Relaxed structures: GeS2

In GeS2, a fraction x of the S atoms was replaced by O. Every composition used one cell of 12 atoms with 8 of these sites, and the atoms and the lattice relaxed.

GeS2 (Cmc21), relaxed in r2SCAN+rVV10 (our DFT code):
{"group": "Cmc2_1", "cell": {"a": 3.412, "b": 5.907, "c": 11.815}, "sites": [["Ge", "4a", 0, 0.3332, 0.0001], ["S", "4a", 0, 0, 0.617], ["S", "4a", 0, 0.3335, 0.3833]]}

GeS2 (Cmc21), relaxed in rVV10 (our DFT code):
{"group": "Cmc2_1", "cell": {"a": 3.488, "b": 6.038, "c": 11.629}, "sites": [["Ge", "4a", 0, 0.3334, 0.4999], ["S", "4a", 0, 0.0002, 0.3785], ["S", "4a", 0, 0.3333, 0.1211]]}

GeS2 (Cmc21), relaxed in BEEF-vdW (VASP):
{"group": "Cmc2_1", "cell": {"a": 3.46, "b": 5.988, "c": 12.685}, "sites": [["Ge", "4a", 0, 0.3332, 0.0001], ["S", "4a", 0, 0, 0.6101], ["S", "4a", 0, 0.3335, 0.3903]]}

GeS2 (Cmc21), relaxed in LDA (SIESTA):
{"group": "Cmc2_1", "cell": {"a": 3.406, "b": 5.893, "c": 11.056}, "sites": [["Ge", "4a", 0, 0.3332, 0.5], ["S", "4a", 0, 0.0001, 0.8729], ["S", "4a", 0, 0.3335, 0.1266]]}

Ge4S7O (Cm), unstable to distortion according to a learned potential, relaxed in rVV10 (our DFT code):
{"group": "Cm", "cell": {"a": 23.855, "b": 3.449, "c": 5.886, "beta": 104.16}, "sites": [["Ge", "2a", 0.0021, 0.5, 0.8433], ["Ge", "2a", 0.0062, 0, 0.3212], ["Ge", "2a", 0.2487, 0, 0.916], ["Ge", "2a", 0.2502, 0.5, 0.4169], ["O", "2a", 0.0414, 0, 0.0514], ["S", "2a", 0.0669, 0.5, 0.5692], ["S", "2a", 0.1876, 0.5, 0.0257], ["S", "2a", 0.1884, 0, 0.5197], ["S", "2a", 0.3107, 0.5, 0.8119], ["S", "2a", 0.3114, 0, 0.3086], ["S", "2a", 0.4427, 0, 0.1113], ["S", "2a", 0.4448, 0.5, 0.6059]]}

Ge4S7O (Cm), unstable to distortion according to a learned potential, relaxed in BEEF-vdW (VASP):
{"group": "Cm", "cell": {"a": 25.749, "b": 3.421, "c": 5.842, "beta": 103.05}, "sites": [["Ge", "2a", 0.0019, 0.5, 0.8423], ["Ge", "2a", 0.0054, 0, 0.3217], ["Ge", "2a", 0.2494, 0, 0.9168], ["Ge", "2a", 0.2498, 0.5, 0.4169], ["O", "2a", 0.0378, 0, 0.0472], ["S", "2a", 0.0609, 0.5, 0.5629], ["S", "2a", 0.1934, 0.5, 0.0291], ["S", "2a", 0.1937, 0, 0.5272], ["S", "2a", 0.3057, 0.5, 0.8063], ["S", "2a", 0.3059, 0, 0.3053], ["S", "2a", 0.4475, 0, 0.1157], ["S", "2a", 0.4494, 0.5, 0.6096]]}

GeSO (Cm), relaxed in r2SCAN+rVV10 (our DFT code):
{"group": "Cm", "cell": {"a": 22.22, "b": 3.174, "c": 5.283, "beta": 93.14}, "sites": [["Ge", "2a", 0.0024, 0, 0.346], ["Ge", "2a", 0.0026, 0.5, 0.846], ["Ge", "2a", 0.2473, 0, 0.9038], ["Ge", "2a", 0.2474, 0.5, 0.4038], ["O", "2a", 0.0406, 0, 0.6789], ["O", "2a", 0.2093, 0, 0.2194], ["O", "2a", 0.2854, 0, 0.5886], ["O", "2a", 0.4645, 0.5, 0.0127], ["S", "2a", 0.0696, 0.5, 0.196], ["S", "2a", 0.1802, 0.5, 0.7225], ["S", "2a", 0.3145, 0.5, 0.0846], ["S", "2a", 0.4352, 0, 0.4967]]}

GeSO (Cm), relaxed in rVV10 (our DFT code):
{"group": "Cm", "cell": {"a": 22.072, "b": 3.252, "c": 5.4, "beta": 94.06}, "sites": [["Ge", "2a", 0.2521, 0, 0.589], ["Ge", "2a", 0.2526, 0.5, 0.0892], ["Ge", "2a", 0.4978, 0.5, 0.6611], ["Ge", "2a", 0.4978, 0, 0.161], ["O", "2a", 0.0373, 0, 0.996], ["O", "2a", 0.2128, 0.5, 0.4], ["O", "2a", 0.2919, 0.5, 0.7771], ["O", "2a", 0.4583, 0.5, 0.3265], ["S", "2a", 0.0666, 0.5, 0.5138], ["S", "2a", 0.1836, 0, 0.9033], ["S", "2a", 0.3212, 0, 0.2761], ["S", "2a", 0.4291, 0, 0.8079]]}

GeSO (Cm), relaxed in BEEF-vdW (VASP):
{"group": "Cm", "cell": {"a": 23.593, "b": 3.23, "c": 5.375, "beta": 91.61}, "sites": [["Ge", "2a", 0.2517, 0, 0.6034], ["Ge", "2a", 0.2518, 0.5, 0.1034], ["Ge", "2a", 0.4984, 0, 0.1468], ["Ge", "2a", 0.4984, 0.5, 0.6466], ["O", "2a", 0.0352, 0, 0.9749], ["O", "2a", 0.215, 0.5, 0.4224], ["O", "2a", 0.2886, 0.5, 0.7845], ["O", "2a", 0.4615, 0.5, 0.3186], ["S", "2a", 0.062, 0.5, 0.4877], ["S", "2a", 0.1882, 0, 0.9298], ["S", "2a", 0.3153, 0, 0.278], ["S", "2a", 0.4349, 0, 0.8048]]}

GeSO (Cm), relaxed in LDA (SIESTA):
{"group": "Cm", "cell": {"a": 21.213, "b": 3.175, "c": 5.299, "beta": 95.15}, "sites": [["Ge", "2a", 0.0022, 0.5, 0.8305], ["Ge", "2a", 0.0027, 0, 0.3302], ["Ge", "2a", 0.2469, 0, 0.9193], ["Ge", "2a", 0.2478, 0.5, 0.4199], ["O", "2a", 0.0441, 0, 0.6712], ["O", "2a", 0.2057, 0, 0.2309], ["O", "2a", 0.2891, 0, 0.61], ["O", "2a", 0.4608, 0.5, 0.9894], ["S", "2a", 0.0736, 0.5, 0.1908], ["S", "2a", 0.1761, 0.5, 0.7285], ["S", "2a", 0.3184, 0.5, 0.1087], ["S", "2a", 0.4313, 0, 0.4696]]}

Ge2SO3 (Cm), relaxed in rVV10 (our DFT code):
{"group": "Cm", "cell": {"a": 21.348, "b": 3.106, "c": 5.228, "beta": 103.97}, "sites": [["Ge", "2a", 0.2464, 0, 0.9096], ["Ge", "2a", 0.2467, 0.5, 0.4207], ["Ge", "2a", 0.4958, 0.5, 0.332], ["Ge", "2a", 0.4962, 0, 0.8231], ["O", "2a", 0.0386, 0.5, 0.5371], ["O", "2a", 0.1998, 0, 0.5353], ["O", "2a", 0.2002, 0.5, 0.0446], ["O", "2a", 0.2894, 0.5, 0.7894], ["O", "2a", 0.4493, 0, 0.1049], ["O", "2a", 0.4494, 0.5, 0.6167], ["S", "2a", 0.0693, 0, 0.0685], ["S", "2a", 0.3198, 0, 0.319]]}

Ge2SO3 (Cm), relaxed in BEEF-vdW (VASP):
{"group": "Cm", "cell": {"a": 22.693, "b": 3.088, "c": 5.201, "beta": 103.21}, "sites": [["Ge", "2a", 0.2464, 0, 0.9089], ["Ge", "2a", 0.2469, 0.5, 0.4195], ["Ge", "2a", 0.4963, 0.5, 0.3334], ["Ge", "2a", 0.4966, 0, 0.8245], ["O", "2a", 0.0363, 0.5, 0.5362], ["O", "2a", 0.2031, 0, 0.5363], ["O", "2a", 0.2034, 0.5, 0.0464], ["O", "2a", 0.2866, 0.5, 0.7863], ["O", "2a", 0.453, 0.5, 0.6206], ["O", "2a", 0.453, 0, 0.1098], ["S", "2a", 0.0647, 0, 0.0652], ["S", "2a", 0.3148, 0, 0.314]]}

GeO2 (Cmc21), relaxed in r2SCAN+rVV10 (our DFT code):
{"group": "Cmc2_1", "cell": {"a": 2.862, "b": 4.957, "c": 9.041}, "sites": [["Ge", "4a", 0, 0.1668, 0.9998], ["O", "4a", 0, 0.1665, 0.6055], ["O", "4a", 0, 0.4998, 0.3942]]}

GeO2 (Cmc21), relaxed in rVV10 (our DFT code):
{"group": "Cmc2_1", "cell": {"a": 2.932, "b": 5.078, "c": 9.054}, "sites": [["Ge", "4a", 0, 0.3332, 0.0002], ["O", "4a", 0, 0.0001, 0.6079], ["O", "4a", 0, 0.3334, 0.3924]]}

GeO2 (Cmc21), relaxed in LDA (SIESTA):
{"group": "Cmc2_1", "cell": {"a": 2.883, "b": 4.993, "c": 8.725}, "sites": [["Ge", "4a", 0, 0.3337, 0.0002], ["O", "4a", 0, 0.0003, 0.1117], ["O", "4a", 0, 0.333, 0.3886]]}
